Magnetic moments of La6V23C (Fm-3m)

The starting structure is that of Mg23Ce6C (Fm-3m), with Mg replaced by V, and Ce replaced by La.

VASP relaxed the atoms and the lattice in PBE, with PBE PAW potentials (C, V_pv, La), a 520 eV cutoff, Gaussian smearing of 0.1 eV and 4×4×4 k-points along the computed cell's own vectors. The spins are collinear and spin–orbit coupling is left out, so no moment has an orbital part. An atom's moment is the part within a sphere round it, so the atoms' moments needn't add up to the cell's.

Computing times, on virtual CPUs of a shared Intel Xeon server
Method | k-points | Work | Runs | Total CPU time
PBE (VASP) | 4×4×4 | 1 cell of 30 atoms, relaxed | 3 | 4.1 h
A total includes any relaxation, mostly from another method's geometry, and further runs for band edges, spin states, other properties or references, whose cells and meshes can differ.

The PBE formation energy is against the pure elements, each relaxed by the same method, and has no fitted corrections. In a test on known compounds, such values lay typically 0.05 eV per atom from measured enthalpies, and over 0.18 in one case of ten.

The crystal is cubic, Fm-3m (No. 225), with a = 12.721 Å. These and the sites are of the conventional cell, and the computed one has 30 atoms.

Element | Site | Position | Spin moment in PBE (μB)
C | 4a | 0, 0, 0 | 0.00
V | 32f | 0.1779, 0.1779, 0.1779 | 0.00
V | 32f | 0.1204, 0.1204, 0.3796 | 0.00
V | 24d | 0, 1/4, 1/4 | 0.00
V | 4b | 0, 0, 1/2 | 0.00
La | 24e | 0, 0, 0.2010 | 0.00

Net spin moment of the 30-atom cell: PBE gives 0.00 μB
Formation energy: PBE gives 0.331 eV/atom
Volume: PBE gives 17.15 Å³ per atom

In PBE the state given has no atom with a moment of 0.1 μB or more, and no gap or one of under 0.1 eV. Its spins started with sizes of 2.5 μB on V. The crystal was relaxed from a start with parallel spins. No antiparallel start was tried, and one might keep its moments. The relaxation kept the symmetry of the atoms and their starting spins. Any distortions of under 0.02 Å were then averaged out.

As the formation energy is positive, the crystal is unstable against its elements in this method.